Relaxed structures: MnFe

In MnFe, one Fe atom in 18 was replaced by Al, Cr or Mo. All runs used one cell of 36 atoms, in which the atoms and the lattice relaxed.

MnFe (P-6m2), relaxed in r2SCAN (our DFT code):
{"group": "P-6m2", "cell": {"a": 2.447, "c": 3.897}, "sites": [["Fe", "1d", "1/3", "2/3", 0.5], ["Mn", "1a", 0, 0, 0]]}

MnFe (P-6m2), relaxed in BEEF-vdW (VASP):
{"group": "P-6m2", "cell": {"a": 2.478, "c": 3.942}, "sites": [["Fe", "1d", "1/3", "2/3", 0.5], ["Mn", "1a", 0, 0, 0]]}

MnFe (P-6m2), relaxed in r2SCAN+rVV10 (our DFT code):
{"group": "P-6m2", "cell": {"a": 2.441, "c": 3.887}, "sites": [["Fe", "1d", "1/3", "2/3", 0.5], ["Mn", "1a", 0, 0, 0]]}

MnFe (P-6m2), relaxed in HSE06 (our DFT code):
{"group": "P-6m2", "cell": {"a": 2.427, "c": 3.85}, "sites": [["Fe", "1d", "1/3", "2/3", 0.5], ["Mn", "1a", 0, 0, 0]]}

MnFe (P-6m2), relaxed in HSE12s (our DFT code):
{"group": "P-6m2", "cell": {"a": 2.406, "c": 3.841}, "sites": [["Fe", "1d", "1/3", "2/3", 0.5], ["Mn", "1a", 0, 0, 0]]}

Al substituting for Fe in MnFe (P-6m2), 1 in 18, relaxed in r2SCAN (our DFT code):
{"group": "P-6m2", "cell": {"a": 7.352, "c": 7.856}, "sites": [["Al", "1a", 0, 0, 0], ["Fe", "1b", 0, 0, 0.5], ["Fe", "1c", "1/3", "2/3", 0], ["Fe", "1d", "1/3", "2/3", 0.5], ["Fe", "1e", "2/3", "1/3", 0], ["Fe", "1f", "2/3", "1/3", 0.5], ["Fe", "6l", 0.0003, 0.3397, 0], ["Fe", "6m", 0.3355, 0.0007, 0.5], ["Mn", "6n", 0.2223, 0.4446, 0.2491], ["Mn", "6n", 0.2258, 0.1129, 0.2597], ["Mn", "6n", 0.5559, 0.1118, 0.25]]}

Al substituting for Fe in MnFe (P-6m2), 1 in 18, relaxed in PBEsol (our DFT code):
{"group": "P-6m2", "cell": {"a": 7.337, "c": 7.833}, "sites": [["Al", "1a", 0, 0, 0], ["Fe", "1b", 0, 0, 0.5], ["Fe", "1c", "1/3", "2/3", 0], ["Fe", "1d", "1/3", "2/3", 0.5], ["Fe", "1e", "2/3", "1/3", 0], ["Fe", "1f", "2/3", "1/3", 0.5], ["Fe", "6l", 0.0003, 0.3396, 0], ["Fe", "6m", 0.3355, 0.0007, 0.5], ["Mn", "6n", 0.2223, 0.4446, 0.2493], ["Mn", "6n", 0.2259, 0.1129, 0.2594], ["Mn", "6n", 0.5559, 0.1117, 0.2499]]}

Al substituting for Fe in MnFe (P-6m2), 1 in 18, relaxed in BEEF-vdW (VASP):
{"group": "P-6m2", "cell": {"a": 7.443, "c": 7.944}, "sites": [["Al", "1a", 0, 0, 0], ["Fe", "1b", 0, 0, 0.5], ["Fe", "1c", "1/3", "2/3", 0], ["Fe", "1d", "1/3", "2/3", 0.5], ["Fe", "1e", "2/3", "1/3", 0], ["Fe", "1f", "2/3", "1/3", 0.5], ["Fe", "6l", 0.0003, 0.3391, 0], ["Fe", "6m", 0.3354, 0.0006, 0.5], ["Mn", "6n", 0.2224, 0.4447, 0.2493], ["Mn", "6n", 0.2255, 0.1128, 0.259], ["Mn", "6n", 0.5559, 0.1117, 0.25]]}

Al substituting for Fe in MnFe (P-6m2), 1 in 18, relaxed in r2SCAN+rVV10 (our DFT code):
{"group": "P-6m2", "cell": {"a": 7.333, "c": 7.836}, "sites": [["Al", "1a", 0, 0, 0], ["Fe", "1b", 0, 0, 0.5], ["Fe", "1c", "1/3", "2/3", 0], ["Fe", "1d", "1/3", "2/3", 0.5], ["Fe", "1e", "2/3", "1/3", 0], ["Fe", "1f", "2/3", "1/3", 0.5], ["Fe", "6l", 0.0003, 0.3396, 0], ["Fe", "6m", 0.3355, 0.0006, 0.5], ["Mn", "6n", 0.2223, 0.4446, 0.2492], ["Mn", "6n", 0.2258, 0.1129, 0.2596], ["Mn", "6n", 0.5559, 0.1118, 0.25]]}

Al substituting for Fe in MnFe (P-6m2), 1 in 18, relaxed in HSE06 (our DFT code):
{"group": "P-6m2", "cell": {"a": 7.288, "c": 7.779}, "sites": [["Al", "1a", 0, 0, 0], ["Fe", "1b", 0, 0, 0.5], ["Fe", "1c", "1/3", "2/3", 0], ["Fe", "1d", "1/3", "2/3", 0.5], ["Fe", "1e", "2/3", "1/3", 0], ["Fe", "1f", "2/3", "1/3", 0.5], ["Fe", "6l", 0.0004, 0.3406, 0], ["Fe", "6m", 0.3373, 0.0016, 0.5], ["Mn", "6n", 0.2222, 0.4445, 0.2487], ["Mn", "6n", 0.2266, 0.1133, 0.2628], ["Mn", "6n", 0.5559, 0.1118, 0.2491]]}

Cr substituting for Fe in MnFe (P-6m2), 1 in 18, relaxed in r2SCAN (our DFT code):
{"group": "P-6m2", "cell": {"a": 7.351, "c": 7.811}, "sites": [["Cr", "1a", 0, 0, 0], ["Fe", "1b", 0, 0, 0.5], ["Fe", "1c", "1/3", "2/3", 0], ["Fe", "1d", "1/3", "2/3", 0.5], ["Fe", "1e", "2/3", "1/3", 0], ["Fe", "1f", "2/3", "1/3", 0.5], ["Fe", "6l", 0.0004, 0.3349, 0], ["Fe", "6m", 0.0006, 0.3345, 0.5], ["Mn", "6n", 0.2218, 0.4436, 0.2493], ["Mn", "6n", 0.2234, 0.1117, 0.2529], ["Mn", "6n", 0.5555, 0.1111, 0.25]]}

Cr substituting for Fe in MnFe (P-6m2), 1 in 18, relaxed in PBEsol (our DFT code):
{"group": "P-6m2", "cell": {"a": 7.335, "c": 7.788}, "sites": [["Cr", "1a", 0, 0, 0], ["Fe", "1b", 0, 0, 0.5], ["Fe", "1c", "1/3", "2/3", 0], ["Fe", "1d", "1/3", "2/3", 0.5], ["Fe", "1e", "2/3", "1/3", 0], ["Fe", "1f", "2/3", "1/3", 0.5], ["Fe", "6l", 0.0005, 0.3348, 0], ["Fe", "6m", 0.0005, 0.3344, 0.5], ["Mn", "6n", 0.2219, 0.4438, 0.2496], ["Mn", "6n", 0.2233, 0.1117, 0.2526], ["Mn", "6n", 0.5555, 0.1111, 0.2499]]}

Cr substituting for Fe in MnFe (P-6m2), 1 in 18, relaxed in BEEF-vdW (VASP):
{"group": "P-6m2", "cell": {"a": 7.442, "c": 7.9}, "sites": [["Cr", "1a", 0, 0, 0], ["Fe", "1b", 0, 0, 0.5], ["Fe", "1c", "1/3", "2/3", 0], ["Fe", "1d", "1/3", "2/3", 0.5], ["Fe", "1e", "2/3", "1/3", 0], ["Fe", "1f", "2/3", "1/3", 0.5], ["Fe", "6l", 0.0004, 0.3345, 0], ["Fe", "6m", 0.0007, 0.3346, 0.5], ["Mn", "6n", 0.2219, 0.4437, 0.2494], ["Mn", "6n", 0.2232, 0.1116, 0.2527], ["Mn", "6n", 0.5556, 0.1111, 0.2499]]}

Cr substituting for Fe in MnFe (P-6m2), 1 in 18, relaxed in r2SCAN+rVV10 (our DFT code):
{"group": "P-6m2", "cell": {"a": 7.332, "c": 7.792}, "sites": [["Cr", "1a", 0, 0, 0], ["Fe", "1b", 0, 0, 0.5], ["Fe", "1c", "1/3", "2/3", 0], ["Fe", "1d", "1/3", "2/3", 0.5], ["Fe", "1e", "2/3", "1/3", 0], ["Fe", "1f", "2/3", "1/3", 0.5], ["Fe", "6l", 0.0004, 0.3349, 0], ["Fe", "6m", 0.0006, 0.3345, 0.5], ["Mn", "6n", 0.2218, 0.4436, 0.2494], ["Mn", "6n", 0.2234, 0.1117, 0.2528], ["Mn", "6n", 0.5555, 0.1111, 0.25]]}

Cr substituting for Fe in MnFe (P-6m2), 1 in 18, relaxed in HSE06 (our DFT code):
{"group": "P-6m2", "cell": {"a": 7.291, "c": 7.718}, "sites": [["Cr", "1a", 0, 0, 0], ["Fe", "1b", 0, 0, 0.5], ["Fe", "1c", "1/3", "2/3", 0], ["Fe", "1d", "1/3", "2/3", 0.5], ["Fe", "1e", "2/3", "1/3", 0], ["Fe", "1f", "2/3", "1/3", 0.5], ["Fe", "6l", 0.3344, 0.0001, 0], ["Fe", "6m", 0.0006, 0.3352, 0.5], ["Mn", "6n", 0.2214, 0.4428, 0.2483], ["Mn", "6n", 0.2235, 0.1117, 0.2532], ["Mn", "6n", 0.5554, 0.1108, 0.2503]]}

Mo substituting for Fe in MnFe (P-6m2), 1 in 18, relaxed in r2SCAN (our DFT code):
{"group": "P-6m2", "cell": {"a": 7.382, "c": 7.845}, "sites": [["Fe", "1b", 0, 0, 0.5], ["Fe", "1c", "1/3", "2/3", 0], ["Fe", "1d", "1/3", "2/3", 0.5], ["Fe", "1e", "2/3", "1/3", 0], ["Fe", "1f", "2/3", "1/3", 0.5], ["Fe", "6l", 0.0002, 0.3396, 0], ["Fe", "6m", 0.0017, 0.3365, 0.5], ["Mn", "6n", 0.2216, 0.4433, 0.2485], ["Mn", "6n", 0.2281, 0.1141, 0.2587], ["Mn", "6n", 0.5556, 0.1112, 0.2502], ["Mo", "1a", 0, 0, 0]]}

Mo substituting for Fe in MnFe (P-6m2), 1 in 18, relaxed in PBEsol (our DFT code):
{"group": "P-6m2", "cell": {"a": 7.366, "c": 7.82}, "sites": [["Fe", "1b", 0, 0, 0.5], ["Fe", "1c", "1/3", "2/3", 0], ["Fe", "1d", "1/3", "2/3", 0.5], ["Fe", "1e", "2/3", "1/3", 0], ["Fe", "1f", "2/3", "1/3", 0.5], ["Fe", "6l", 0.0003, 0.3394, 0], ["Fe", "6m", 0.0015, 0.3361, 0.5], ["Mn", "6n", 0.2218, 0.4436, 0.2489], ["Mn", "6n", 0.2278, 0.1139, 0.258], ["Mn", "6n", 0.5556, 0.1112, 0.2502], ["Mo", "1a", 0, 0, 0]]}

Mo substituting for Fe in MnFe (P-6m2), 1 in 18, relaxed in BEEF-vdW (VASP):
{"group": "P-6m2", "cell": {"a": 7.473, "c": 7.934}, "sites": [["Fe", "1b", 0, 0, 0.5], ["Fe", "1c", "1/3", "2/3", 0], ["Fe", "1d", "1/3", "2/3", 0.5], ["Fe", "1e", "2/3", "1/3", 0], ["Fe", "1f", "2/3", "1/3", 0.5], ["Fe", "6l", 0.0002, 0.3391, 0], ["Fe", "6m", 0.0017, 0.3363, 0.5], ["Mn", "6n", 0.2218, 0.4435, 0.2487], ["Mn", "6n", 0.2277, 0.1138, 0.2581], ["Mn", "6n", 0.5556, 0.1112, 0.2501], ["Mo", "1a", 0, 0, 0]]}

Mo substituting for Fe in MnFe (P-6m2), 1 in 18, relaxed in r2SCAN+rVV10 (our DFT code):
{"group": "P-6m2", "cell": {"a": 7.363, "c": 7.826}, "sites": [["Fe", "1b", 0, 0, 0.5], ["Fe", "1c", "1/3", "2/3", 0], ["Fe", "1d", "1/3", "2/3", 0.5], ["Fe", "1e", "2/3", "1/3", 0], ["Fe", "1f", "2/3", "1/3", 0.5], ["Fe", "6l", 0.0002, 0.3396, 0], ["Fe", "6m", 0.0017, 0.3364, 0.5], ["Mn", "6n", 0.2216, 0.4433, 0.2485], ["Mn", "6n", 0.2281, 0.114, 0.2586], ["Mn", "6n", 0.5556, 0.1112, 0.2502], ["Mo", "1a", 0, 0, 0]]}

Mo substituting for Fe in MnFe (P-6m2), 1 in 18, relaxed in HSE06 (our DFT code):
{"group": "P-6m2", "cell": {"a": 7.322, "c": 7.762}, "sites": [["Fe", "1b", 0, 0, 0.5], ["Fe", "1c", "1/3", "2/3", 0], ["Fe", "1d", "1/3", "2/3", 0.5], ["Fe", "1e", "2/3", "1/3", 0], ["Fe", "1f", "2/3", "1/3", 0.5], ["Fe", "6l", 0.3396, 0.0003, 0], ["Fe", "6m", 0.0023, 0.3385, 0.5], ["Mn", "6n", 0.2211, 0.4421, 0.2478], ["Mn", "6n", 0.2291, 0.1146, 0.2597], ["Mn", "6n", 0.5555, 0.111, 0.25], ["Mo", "1a", 0, 0, 0]]}

Mo substituting for Fe in MnFe (P-6m2), 1 in 18, relaxed in HSE12s (our DFT code):
{"group": "P-6m2", "cell": {"a": 7.377, "c": 7.889}, "sites": [["Fe", "1b", 0, 0, 0.5], ["Fe", "1c", "1/3", "2/3", 0], ["Fe", "1d", "1/3", "2/3", 0.5], ["Fe", "1e", "2/3", "1/3", 0], ["Fe", "1f", "2/3", "1/3", 0.5], ["Fe", "6l", 0.3445, 0.008, 0], ["Fe", "6m", 0.0053, 0.3409, 0.5], ["Mn", "6n", 0.2247, 0.4494, 0.2499], ["Mn", "6n", 0.2333, 0.1166, 0.2589], ["Mn", "6n", 0.5534, 0.1069, 0.2392], ["Mo", "1a", 0, 0, 0]]}
